Crystal record: Li2Ga2S2TeSe (C2)

This crystal was modelled from AgGaSTe (I212121) by replacing Ag by Li, then replacing 50% of the Te by Se in an ordered pattern.

Method
Our DFT code relaxed the cell in r2SCAN, with our DFT code's soft PAW datasets, plane waves to 500 eV, Gaussian smearing of 0.02 eV. That geometry also served for the hybrid HSE06 (our DFT code). A copy was also relaxed with PBEsol (our DFT code).

Computing times, on virtual CPUs of a shared AMD EPYC server
Method | k-points | One run
r2SCAN (our DFT code) | 6×6×6 | 1.7 min on 1 CPU
PBEsol (our DFT code) | 6×6×6 | 64 s on 1 CPU
r2SCAN (GPAW) | 6×6×6 | not given
r2SCAN-L (VASP) | 6×6×6 | not given
HSE06 (our DFT code) | 4×4×4 | 59 s on 2 CPUs
DD-RSH-CAM+SOC (our DFT code) | 4×4×4 | 7 min on 6 CPUs
One run is the wall time to compute the 8-atom cell from scratch, at fixed geometry with those k-points, plus any analysis of its bands, orbitals and charges, which differs between methods. One run of DD-RSH-CAM+SOC (our DFT code) leaves out the run for its permittivity.

Spin-orbit coupling is left out of the properties listed below, though the crystal holds Te. The formation energy's elemental references include the S8 molecule.

Structure
{"space_group": "C2 (No. 5)", "abc_angstrom": [12.162, 5.735, 5.972], "angles": [90, 117.91, 90], "sites": [["S", "4c", 0.2506, 0.0074, 0.2869], ["Ga", "4c", 0.3693, 0.2612, 0.6115], ["Li", "4c", 0.3493, 0.7318, 0.1171], ["Se", "2b", 0, 0.9984, 0.5], ["Te", "2a", 0, 0.5008, 0]]}

Li has 2 S at 2.47 to 2.49, 1 Se at 2.54 and 1 Te at 2.73 Å; Ga has 2 S at 2.31, 1 Se at 2.41 and 1 Te at 2.59 Å.

Stability
At 0 K, r2SCAN finds no imaginary vibration at the zone centre. Its r2SCAN energy of mixing from LiGaSTe and LiGaSSe in the I212121 structure is +4 meV/atom.

Properties
Band gap (eV): r2SCAN gives 2.89, HSE06 gives 3.37, PBEsol gives 2.35
Formation energy (eV/atom): r2SCAN gives −1.035, PBEsol gives −0.875
Volume per atom (Å³): r2SCAN gives 23.01, PBEsol gives 22.54
Mean static permittivity: r2SCAN gives 8.3, PBEsol gives 9.0
Bulk modulus (GPa): PBEsol gives 39
Harmonic-mean electron mass (m_e): r2SCAN gives 0.331, PBEsol gives 0.282

In r2SCAN the gap is direct; the valence edge is mainly Te p and S p.